Relaxed structures from a DFT study of interstitial Zn in In2O3 (Ia-3)

They can include metastable forms and reference structures, such as a clean host or a free molecule. Learned potentials proposed many of the starting structures, and made any amorphous part.

A periodic cell (In32O48Zn, charge +2), relaxed in r2SCAN:
81
Lattice="0 0 -10.1568 0 10.1568 0 10.1568 0 0" pbc="T T T"
In 5.075 10.153 -10.147
O 3.501 1.338 -9.156
O 6.503 3.739 -9.183
O 1.427 6.42 -9.171
O 8.685 8.76 -9.167
Zn 1.233 1.236 -8.924
O 9.294 1.364 -8.839
O 1.006 3.502 -8.82
O 3.751 4.122 -8.759
O 6.059 6.506 -8.814
O 4.118 8.719 -8.793
O 1.323 9.29 -8.799
O 6.422 0.992 -8.737
O 8.835 6.007 -8.734
In 5.07 2.555 -7.947
In 10.146 7.598 -7.947
In 7.961 0.002 -7.611
In 2.216 5.068 -7.608
In 7.255 5.092 -7.615
In 3.007 10.028 -7.491
In 5.118 7.592 -7.254
In 10.027 2.674 -7.155
O 1.341 1.006 -6.661
O 3.747 6.037 -6.509
O 6.432 9.199 -6.504
O 4.125 1.404 -6.412
O 6.038 3.655 -6.415
O 8.767 4.185 -6.441
O 0.98 6.502 -6.423
O 9.207 8.758 -6.43
O 8.72 1.37 -6.047
O 1.404 3.751 -6.037
O 6.517 6.424 -6.039
O 3.72 8.768 -5.98
In -0.001 0.015 -5.089
In 5.112 0.002 -5.053
In 2.555 2.216 -5.094
In 5.091 5.091 -5.072
In 2.547 7.255 -5.073
In 7.625 7.97 -5.08
In 7.592 2.908 -5.044
In 0.003 5.11 -5.05
O 1.429 8.834 -4.155
O 6.507 1.348 -4.104
O 3.655 3.747 -4.125
O 8.724 6.428 -4.11
O 3.74 0.98 -3.661
O 0.992 1.425 -3.742
O 9.2 3.659 -3.73
O 1.349 6.059 -3.656
O 4.123 6.517 -3.739
O 6.053 8.724 -3.735
O 6.424 4.123 -3.645
O 8.821 9.209 -3.649
In 5.091 2.547 -2.908
In 10.15 7.603 -2.939
In 2.909 5.118 -2.57
In 2.217 10.144 -2.566
In 7.224 10.149 -2.559
In 7.971 5.083 -2.537
In 0.004 2.551 -2.202
In 5.084 7.624 -2.193
O 8.76 0.995 -1.478
O 4.185 3.72 -1.395
O 1.372 4.115 -1.442
O 6.428 6.052 -1.438
O 0.996 8.684 -1.403
O 3.733 9.206 -1.405
O 6.007 1.428 -1.328
O 9.21 6.514 -1.341
O 8.759 3.732 -0.955
O 3.66 6.431 -0.964
O 6.515 8.82 -0.954
O 1.365 1.322 -0.87
In 9.895 9.894 -0.268
In 2.674 3.003 -0.135
In 7.598 2.216 -0.019
In 0.017 5.074 -0.007
In 5.109 5.112 -0.002
In 7.605 7.223 -0.012
In 2.552 7.96 -0.002

A periodic cell (In64O96Zn, charge +2), relaxed in r2SCAN:
161
Lattice="-10.1568 -10.1568 0 -10.1568 0 -10.1568 0 -10.1568 -10.1568" pbc="T T T"
O -11.639 -11.556 -19.331
Zn -19.088 -19.084 -19.083
O -14.27 -13.82 -18.967
O -16.576 -16.203 -18.917
In -13.044 -15.247 -17.768
In -12.356 -10.16 -17.77
In -15.24 -12.699 -17.435
In -10.292 -7.497 -17.315
O -8.822 -9.166 -16.817
O -16.576 -14.282 -16.668
O -13.891 -11.126 -16.666
O -16.202 -18.917 -16.576
O -14.282 -16.666 -16.576
O -11.121 -11.564 -16.596
O -18.917 -16.576 -16.202
O -13.814 -13.894 -16.211
O -11.601 -8.794 -16.208
In -10.163 -10.158 -15.255
In -7.612 -7.955 -15.253
In -12.699 -17.434 -15.24
In -15.23 -15.23 -15.23
In -17.768 -13.044 -15.248
In -12.706 -12.356 -15.236
O -13.82 -18.967 -14.27
O -16.667 -16.576 -14.283
O -11.585 -13.894 -14.276
O -8.739 -11.492 -14.302
O -13.815 -8.829 -14.27
O -9.189 -8.733 -13.954
O -11.126 -16.666 -13.891
O -16.211 -13.814 -13.895
O -14.276 -11.585 -13.895
O -11.13 -6.51 -13.904
O -13.894 -16.211 -13.814
O -18.967 -14.269 -13.82
O -8.83 -14.27 -13.815
O -11.506 -11.121 -13.83
O -6.426 -9.189 -13.826
In -15.247 -17.768 -13.044
In -10.17 -12.693 -13.05
In -17.435 -15.24 -12.699
In -12.356 -15.236 -12.706
In -13.05 -10.17 -12.693
In -7.962 -10.166 -12.714
In -2.938 -10.168 -12.73
In -12.358 -5.09 -12.696
In -10.16 -17.77 -12.356
In -15.236 -12.706 -12.357
In -5.09 -12.696 -12.358
In -10.164 -7.627 -12.369
O -11.556 -19.33 -11.638
O -8.794 -16.208 -11.6
O -13.894 -14.276 -11.585
O -19.33 -11.638 -11.556
O -16.596 -11.121 -11.565
O -6.422 -11.134 -11.591
O -11.514 -9.19 -11.59
O -8.825 -6.051 -11.592
O -11.122 -13.829 -11.506
O -9.19 -11.589 -11.514
O -14.302 -8.739 -11.493
O -4.125 -8.736 -11.502
O -6.057 -6.504 -11.507
O -11.126 -3.641 -11.501
O -8.744 -8.824 -11.154
O -11.564 -16.596 -11.121
O -16.666 -13.891 -11.127
O -6.511 -13.904 -11.13
O -13.829 -11.506 -11.122
O -3.642 -11.501 -11.127
O -11.591 -6.422 -11.134
In -7.498 -17.317 -10.291
In -10.158 -15.254 -10.163
In -12.693 -13.05 -10.17
In -17.77 -12.356 -10.161
In -7.627 -12.368 -10.164
In -15.254 -10.163 -10.158
In -10.168 -10.167 -10.168
In -5.082 -10.167 -10.16
In -12.714 -7.962 -10.166
In -2.558 -7.953 -10.175
In -7.625 -7.287 -10.169
In -10.16 -5.082 -10.168
In -5.087 -5.086 -10.169
In -12.73 -2.938 -10.168
O -8.733 -13.953 -9.189
O -11.59 -11.514 -9.19
O -16.816 -8.822 -9.166
O -6.5 -8.825 -9.193
O -13.826 -6.426 -9.189
O -3.655 -6.426 -9.195
O -8.748 -3.694 -9.18
O -9.167 -16.815 -8.821
O -14.27 -13.815 -8.83
O -16.207 -11.601 -8.795
O -6.051 -11.592 -8.825
O -0.858 -8.798 -8.839
O -11.154 -8.745 -8.825
O -9.193 -6.5 -8.826
O -8.839 -0.859 -8.799
O -11.493 -14.301 -8.739
O -8.825 -11.153 -8.744
O -13.953 -9.189 -8.733
O -3.694 -9.179 -8.748
O -6.426 -6.052 -8.745
O -11.503 -4.124 -8.736
In -10.167 -12.714 -7.962
In -15.253 -7.612 -7.954
In -5.089 -7.624 -7.967
In -10.175 -2.557 -7.953
In -7.955 -15.253 -7.613
In -12.369 -10.164 -7.627
In -7.287 -10.169 -7.625
In -7.967 -5.089 -7.625
In -2.914 -5.072 -7.634
In -17.315 -10.291 -7.499
In -10.169 -7.625 -7.288
In -5.054 -2.58 -7.263
O -13.904 -11.13 -6.511
O -8.826 -9.193 -6.5
O -11.507 -6.057 -6.504
O -1.397 -5.979 -6.454
O -6.43 -4.12 -6.511
O -9.189 -13.826 -6.426
O -11.134 -11.591 -6.422
O -6.053 -8.745 -6.426
O -4.121 -6.51 -6.43
O -9.196 -3.655 -6.426
O -6.504 -11.507 -6.058
O -11.592 -8.825 -6.052
O -8.744 -6.426 -6.053
O -3.655 -3.75 -6.046
O -6.455 -1.396 -5.981
In -12.696 -12.358 -5.09
In -10.167 -10.16 -5.082
In -5.086 -10.168 -5.087
In -7.625 -7.967 -5.089
In -2.58 -7.263 -5.054
In -10.168 -5.087 -5.086
In -5.089 -5.088 -5.089
In -0.002 -5.056 -5.055
In -7.635 -2.913 -5.072
In -5.056 -0.002 -5.057
O -8.736 -11.502 -4.125
O -6.511 -6.43 -4.12
O -1.445 -3.747 -4.111
O -6.047 -3.655 -3.751
O -6.426 -9.195 -3.655
O -9.18 -8.748 -3.694
O -3.751 -6.046 -3.654
O -4.112 -1.444 -3.747
O -11.502 -11.126 -3.642
In -10.168 -12.73 -2.938
In -5.072 -7.634 -2.914
In -7.953 -10.175 -2.558
In -7.264 -5.054 -2.58
O -5.98 -6.455 -1.396
O -3.747 -4.111 -1.444
O -8.799 -8.839 -0.858
In -0.271 -0.271 -0.272
In -5.057 -5.055 -0.002

A periodic cell (In32O48Zn, charge +2), relaxed in r2SCAN:
81
Lattice="0 0 -10.1568 0 10.1568 0 10.1568 0 0" pbc="T T T"
In 10.137 0.025 -10.156
In 0.026 5.078 -10.138
O 3.641 1.355 -9.198
O 6.475 3.747 -9.225
O 1.454 6.419 -9.181
O 8.64 8.794 -9.095
O 9.182 1.454 -8.815
O 0.974 3.662 -8.805
O 6.139 6.592 -8.792
O 4.071 8.742 -8.84
O 1.33 9.225 -8.758
O 6.395 1.006 -8.742
O 3.752 4.145 -8.742
O 8.792 6.142 -8.638
In 5.035 2.549 -7.972
In 0.18 7.649 -7.937
In 2.874 0.03 -7.634
In 7.938 0.179 -7.585
In 7.296 4.897 -7.649
In 2.204 5.046 -7.6
Zn 7.617 7.617 -7.617
In 0.042 2.528 -7.262
In 4.898 7.584 -7.296
O 6.442 9.091 -6.596
O 1.325 0.931 -6.492
O 8.839 4.071 -6.492
O 3.748 6.008 -6.476
O 4.104 1.414 -6.428
O 6.052 3.622 -6.419
O 1.007 6.491 -6.395
O 9.095 8.64 -6.441
O 6.595 6.439 -6.138
O 3.623 8.814 -6.052
O 8.758 1.329 -6.009
O 1.436 3.721 -6.036
In 2.533 2.178 -5.06
In 0.018 5.059 -5.059
In 5.097 5.051 -5.078
In 10.156 10.137 -5.052
In 5.052 10.154 -5.096
In 7.634 2.872 -5.046
In 2.55 7.262 -5.034
In 7.585 7.937 -4.898
O 6.491 1.324 -4.146
O 3.66 3.729 -4.121
O 8.742 6.394 -4.071
O 1.414 8.805 -4.103
O 4.147 6.491 -3.752
O 3.73 0.956 -3.66
O 0.956 1.417 -3.729
O 9.198 3.641 -3.722
O 6.429 4.103 -3.662
O 6.009 8.757 -3.748
O 1.356 6.035 -3.641
O 8.815 9.181 -3.622
In 5.06 2.533 -2.898
In 0.031 7.599 -2.873
In 2.179 0.016 -2.533
In 7.262 0.042 -2.549
In 7.972 5.034 -2.527
In 2.898 5.06 -2.544
In 0.017 2.543 -2.179
In 5.046 7.633 -2.204
O 6.42 6.052 -1.454
O 8.806 0.973 -1.415
O 6.036 1.435 -1.356
O 1.348 4.12 -1.418
O 3.722 9.197 -1.436
O 4.121 3.659 -1.348
O 9.226 6.476 -1.329
O 0.931 8.742 -1.325
O 1.418 1.347 -0.956
O 3.663 6.428 -0.974
O 6.492 8.838 -1.006
O 8.743 3.752 -0.931
In 7.649 7.295 -0.178
In 5.059 0.018 -0.018
In 7.6 2.204 -0.031
In 2.544 2.898 -0.018
In 5.078 5.096 -0.026
In 2.528 7.971 -0.043

A periodic cell (In32O48Zn, charge +2), relaxed in r2SCAN:
81
Lattice="0 0 -10.1568 0 10.1568 0 10.1568 0 0" pbc="T T T"
In 7.669 2.197 -10.125
In 2.509 2.889 -10.125
In 0.029 5.096 -10.145
In 5.08 5.126 -10.125
In 7.649 7.275 -10.148
In 2.53 7.966 -10.149
In 5.097 10.119 -10.127
In 10.151 10.146 -10.145
O 3.651 1.329 -9.197
O 6.527 3.757 -9.194
O 1.45 6.42 -9.168
O 8.729 8.822 -9.169
O 9.199 1.415 -8.792
O 0.98 3.669 -8.79
O 6.074 6.514 -8.809
O 4.104 8.731 -8.808
O 6.433 0.968 -8.729
O 3.746 4.118 -8.727
O 8.846 6.054 -8.731
O 1.333 9.189 -8.73
In 5.089 2.543 -8.11
In 0.011 7.621 -7.96
In 2.22 5.091 -7.597
In 7.323 5.096 -7.641
In 2.858 10.147 -7.639
In 7.96 10.152 -7.598
In 0.009 2.542 -7.284
In 5.09 7.623 -7.297
O 1.351 0.965 -6.493
O 8.828 4.122 -6.491
O 3.777 6.057 -6.466
O 6.404 9.188 -6.468
O 4.113 1.441 -6.434
O 6.065 3.653 -6.433
O 0.985 6.51 -6.417
O 9.196 8.733 -6.418
O 6.568 6.438 -6.073
O 3.615 8.808 -6.07
O 8.76 1.337 -6.023
O 1.418 3.748 -6.022
Zn 5.082 2.555 -5.236
In 0.011 5.123 -5.076
In 2.521 7.272 -5.076
In 7.659 7.974 -5.076
In 0.01 10.121 -5.077
In 2.369 2.181 -5.012
In 7.805 2.903 -5.016
In 5.176 5.285 -5.001
In 5.007 9.967 -5.003
O 6.402 1.396 -4.196
O 3.768 3.695 -4.19
O 8.737 6.426 -4.093
O 1.44 8.818 -4.091
O 3.731 1.006 -3.658
O 0.917 1.391 -3.69
O 9.255 3.695 -3.69
O 6.443 4.083 -3.658
O 4.102 6.538 -3.691
O 6.078 8.707 -3.691
O 1.361 6.046 -3.646
O 8.818 9.197 -3.645
In 0.012 7.621 -2.863
In 5.088 2.544 -2.663
In 2.878 5.117 -2.504
In 7.993 5.092 -2.503
In 7.301 10.125 -2.503
In 2.185 10.15 -2.503
In 0.01 2.542 -2.141
In 5.089 7.622 -2.131
O 8.82 0.971 -1.416
O 1.358 4.113 -1.416
O 6.427 6.035 -1.42
O 3.752 9.207 -1.419
O 6.098 1.386 -1.309
O 4.082 3.701 -1.307
O 9.209 6.509 -1.328
O 0.97 8.732 -1.327
O 1.429 1.341 -0.942
O 8.751 3.743 -0.941
O 3.66 6.436 -0.945
O 6.52 8.807 -0.944

A periodic cell (In32O48Zn, charge +2), relaxed in HSE06:
81
Lattice="0 0 -10.1568 0 10.1568 0 10.1568 0 0" pbc="T T T"
In 5.071 0.002 -10.154
In 2.55 7.966 -10.155
O 3.507 1.348 -9.159
O 6.5 3.736 -9.183
O 1.422 6.42 -9.171
O 8.689 8.759 -9.174
Zn 1.236 1.238 -8.923
O 9.296 1.362 -8.833
O 1.003 3.508 -8.812
O 3.751 4.126 -8.761
O 6.063 6.502 -8.813
O 4.12 8.727 -8.79
O 1.33 9.293 -8.8
O 6.422 0.991 -8.741
O 8.832 6.017 -8.735
In 5.07 2.556 -7.948
In 10.15 7.602 -7.95
In 7.967 0.008 -7.612
In 2.214 5.067 -7.607
In 7.257 5.087 -7.617
In 3.013 10.04 -7.498
In 5.118 7.59 -7.257
In 10.039 2.666 -7.15
O 1.35 1.003 -6.656
O 3.744 6.041 -6.506
O 6.437 9.196 -6.502
O 4.129 1.402 -6.412
O 6.042 3.657 -6.419
O 8.772 4.176 -6.442
O 0.98 6.499 -6.426
O 9.202 8.758 -6.436
O 8.728 1.373 -6.044
O 1.403 3.75 -6.034
O 6.513 6.423 -6.045
O 3.72 8.771 -5.988
In 0.004 0.009 -5.092
In 5.114 0.004 -5.054
In 2.556 2.214 -5.094
In 5.087 5.087 -5.076
In 2.545 7.256 -5.076
In 7.626 7.968 -5.08
In 7.591 2.906 -5.045
In 0.005 5.109 -5.049
O 6.503 1.35 -4.1
O 3.657 3.743 -4.121
O 8.728 6.427 -4.109
O 1.429 8.831 -4.146
O 3.737 0.979 -3.663
O 0.992 1.421 -3.741
O 9.197 3.66 -3.726
O 1.35 6.062 -3.659
O 4.118 6.513 -3.739
O 6.054 8.728 -3.736
O 8.821 9.203 -3.658
O 6.424 4.118 -3.65
In 5.087 2.545 -2.906
In 10.148 7.601 -2.936
In 2.907 5.117 -2.572
In 2.213 10.149 -2.561
In 7.227 10.147 -2.562
In 7.968 5.081 -2.537
In 0.009 2.549 -2.196
In 5.082 7.624 -2.195
O 8.759 0.989 -1.473
O 4.176 3.719 -1.391
O 1.374 4.118 -1.434
O 6.428 6.053 -1.435
O 0.989 8.689 -1.404
O 3.727 9.201 -1.405
O 6.017 1.428 -1.331
O 9.203 6.504 -1.343
O 8.758 3.726 -0.961
O 3.66 6.436 -0.966
O 6.506 8.82 -0.96
O 1.363 1.33 -0.868
In 9.897 9.896 -0.266
In 2.666 3.009 -0.124
In 7.602 2.213 -0.013
In 0.009 5.07 -0.003
In 5.109 5.112 -0.002
In 7.601 7.226 -0.015

A periodic cell (In32O48Zn, charge +1, net moment 1 μB), relaxed in HSE06:
81
Lattice="0 0 -10.1568 0 10.1568 0 10.1568 0 0" pbc="T T T"
In 5.076 10.155 -10.15
O 3.516 1.342 -9.161
O 6.502 3.74 -9.183
O 1.424 6.423 -9.168
O 8.686 8.762 -9.169
Zn 1.236 1.239 -8.923
O 9.291 1.368 -8.837
O 1.002 3.515 -8.819
O 3.752 4.123 -8.758
O 6.059 6.501 -8.813
O 4.116 8.721 -8.791
O 1.326 9.289 -8.794
O 6.425 0.994 -8.74
O 8.831 6.014 -8.738
In 5.073 2.555 -7.947
In 10.146 7.6 -7.947
In 7.961 0.003 -7.611
In 2.215 5.072 -7.608
In 7.257 5.09 -7.617
In 3.011 10.033 -7.492
In 5.117 7.591 -7.256
In 10.033 2.672 -7.151
O 1.344 1.002 -6.648
O 3.746 6.04 -6.504
O 6.432 9.195 -6.5
O 4.124 1.404 -6.411
O 6.041 3.658 -6.417
O 8.768 4.178 -6.442
O 0.98 6.501 -6.422
O 9.201 8.757 -6.43
O 8.721 1.371 -6.048
O 1.405 3.751 -6.038
O 6.513 6.424 -6.044
O 3.721 8.768 -5.985
In 0 0.012 -5.088
In 5.111 0.001 -5.055
In 2.555 2.215 -5.091
In 0.002 5.109 -5.052
In 5.09 5.089 -5.073
In 2.546 7.257 -5.074
In 7.625 7.967 -5.081
In 7.592 2.907 -5.045
O 6.502 1.349 -4.103
O 3.658 3.745 -4.122
O 8.727 6.428 -4.106
O 1.425 8.83 -4.149
O 3.741 0.979 -3.661
O 0.995 1.423 -3.739
O 9.196 3.663 -3.73
O 6.424 4.118 -3.65
O 1.35 6.059 -3.661
O 4.119 6.512 -3.739
O 6.056 8.727 -3.734
O 8.82 9.201 -3.651
In 5.09 2.545 -2.906
In 10.152 7.601 -2.935
In 2.908 5.117 -2.571
In 2.216 10.144 -2.563
In 7.228 10.151 -2.562
In 7.968 5.082 -2.537
In 0.004 2.551 -2.203
In 5.082 7.625 -2.195
O 8.762 0.994 -1.477
O 4.179 3.719 -1.395
O 1.372 4.114 -1.441
O 6.429 6.056 -1.435
O 0.995 8.685 -1.401
O 3.733 9.2 -1.405
O 6.014 1.424 -1.332
O 9.202 6.511 -1.343
O 8.758 3.732 -0.962
O 3.663 6.431 -0.967
O 6.512 8.819 -0.962
O 1.369 1.325 -0.873
In 9.898 9.896 -0.266
In 2.671 3.009 -0.13
In 7.601 2.215 -0.018
In 0.013 5.074 -0.007
In 5.109 5.11 -0.004
In 7.602 7.227 -0.011
In 2.552 7.96 -0.002

A periodic cell (In32O48Zn, charge +2), relaxed in DD-RSH-CAM:
81
Lattice="0 0 -10.1568 0 10.1568 0 10.1568 0 0" pbc="T T T"
O 3.51 1.356 -9.158
O 6.495 3.733 -9.182
O 1.415 6.424 -9.171
O 8.699 8.756 -9.179
Zn 1.239 1.241 -8.92
O 9.302 1.357 -8.825
O 1.005 3.51 -8.804
O 3.749 4.126 -8.764
O 6.065 6.493 -8.809
O 4.118 8.734 -8.788
O 1.338 9.298 -8.805
O 6.426 0.991 -8.749
O 8.826 6.019 -8.741
In 10.149 7.601 -7.952
In 5.073 2.557 -7.949
In 7.97 0.005 -7.614
In 2.214 5.071 -7.606
In 7.258 5.086 -7.616
In 3.022 10.044 -7.5
In 5.118 7.59 -7.256
In 10.044 2.665 -7.141
O 1.358 1.004 -6.653
O 3.74 6.044 -6.5
O 6.442 9.193 -6.497
O 4.129 1.399 -6.415
O 6.045 3.664 -6.422
O 8.771 4.168 -6.438
O 0.981 6.494 -6.43
O 9.2 8.762 -6.441
O 8.735 1.376 -6.046
O 1.399 3.748 -6.034
O 6.506 6.427 -6.048
O 3.723 8.771 -5.996
In 0.002 0.005 -5.092
In 5.113 0.002 -5.055
In 2.557 2.213 -5.091
In 5.087 5.087 -5.076
In 2.547 7.257 -5.077
In 7.624 7.966 -5.08
In 7.591 2.907 -5.045
In 0.003 5.108 -5.05
O 6.495 1.354 -4.098
O 3.664 3.74 -4.118
O 8.736 6.43 -4.107
O 1.422 8.826 -4.144
O 3.733 0.98 -3.668
O 0.992 1.413 -3.737
O 9.194 3.666 -3.721
O 6.427 4.114 -3.657
O 1.354 6.064 -3.668
O 4.115 6.505 -3.736
O 6.056 8.736 -3.732
O 8.816 9.196 -3.664
In 5.086 2.546 -2.905
In 10.149 7.598 -2.937
In 2.907 5.117 -2.572
In 2.211 10.147 -2.562
In 7.226 10.149 -2.565
In 7.967 5.081 -2.539
In 0.006 2.548 -2.194
In 5.083 7.623 -2.196
O 8.756 0.983 -1.463
O 4.168 3.722 -1.392
O 1.376 4.117 -1.427
O 6.431 6.055 -1.427
O 0.983 8.699 -1.407
O 3.722 9.198 -1.401
O 6.019 1.421 -1.336
O 9.197 6.498 -1.347
O 8.763 3.721 -0.963
O 3.666 6.441 -0.969
O 6.499 8.816 -0.966
O 1.358 1.337 -0.862
In 9.902 9.901 -0.262
In 2.665 3.019 -0.119
In 5.071 0.001 -0.001
In 7.601 2.211 -0.015
In 0.006 5.07 -0.004
In 5.108 5.112 -0.004
In 7.599 7.226 -0.014
In 2.549 7.969 -0.001

A periodic cell (In32O48Zn, charge +1, net moment 1 μB), relaxed in DD-RSH-CAM:
81
Lattice="0 0 -10.1568 0 10.1568 0 10.1568 0 0" pbc="T T T"
O 3.517 1.354 -9.158
O 6.495 3.735 -9.184
O 1.416 6.425 -9.17
O 8.696 8.756 -9.177
Zn 1.237 1.238 -8.923
O 9.299 1.356 -8.826
O 1.005 3.515 -8.807
O 3.749 4.129 -8.765
O 6.066 6.494 -8.809
O 4.121 8.734 -8.787
O 1.336 9.298 -8.806
O 6.427 0.992 -8.747
O 8.824 6.021 -8.741
In 5.073 2.556 -7.951
In 10.151 7.601 -7.951
In 7.968 0.006 -7.612
In 2.212 5.072 -7.606
In 7.259 5.086 -7.617
In 3.019 10.042 -7.498
In 5.117 7.59 -7.258
In 10.042 2.666 -7.144
O 1.355 1.005 -6.648
O 3.74 6.044 -6.498
O 6.44 9.192 -6.495
O 4.13 1.397 -6.414
O 6.045 3.665 -6.423
O 8.77 4.169 -6.438
O 0.979 6.494 -6.427
O 9.197 8.76 -6.44
O 8.735 1.376 -6.043
O 1.398 3.749 -6.033
O 6.505 6.427 -6.048
O 3.725 8.77 -5.995
In 0.005 0.003 -5.092
In 5.114 0.002 -5.053
In 2.557 2.212 -5.09
In 5.085 5.085 -5.078
In 2.546 7.258 -5.077
In 7.625 7.968 -5.081
In 7.59 2.905 -5.046
In 0.003 5.109 -5.049
O 6.495 1.353 -4.097
O 3.665 3.739 -4.118
O 8.735 6.431 -4.107
O 1.423 8.824 -4.141
O 3.736 0.979 -3.668
O 0.993 1.415 -3.737
O 9.193 3.668 -3.723
O 6.428 4.114 -3.658
O 1.354 6.065 -3.668
O 4.115 6.504 -3.735
O 6.056 8.734 -3.732
O 8.816 9.196 -3.665
In 5.086 2.545 -2.904
In 10.148 7.599 -2.934
In 2.906 5.116 -2.572
In 2.212 10.149 -2.561
In 7.229 10.147 -2.563
In 7.968 5.082 -2.538
In 0.007 2.55 -2.195
In 5.083 7.624 -2.195
O 8.756 0.985 -1.467
O 4.169 3.724 -1.393
O 1.376 4.119 -1.428
O 6.432 6.055 -1.428
O 0.986 8.695 -1.407
O 3.723 9.195 -1.402
O 6.022 1.421 -1.339
O 9.197 6.497 -1.347
O 8.761 3.722 -0.966
O 3.668 6.439 -0.97
O 6.498 8.815 -0.966
O 1.357 1.335 -0.864
In 9.899 9.898 -0.264
In 2.666 3.017 -0.121
In 5.071 0.004 -0.003
In 7.602 2.211 -0.013
In 0.004 5.07 -0.002
In 5.11 5.113 -0.004
In 7.6 7.228 -0.015
In 2.551 7.967 0.001
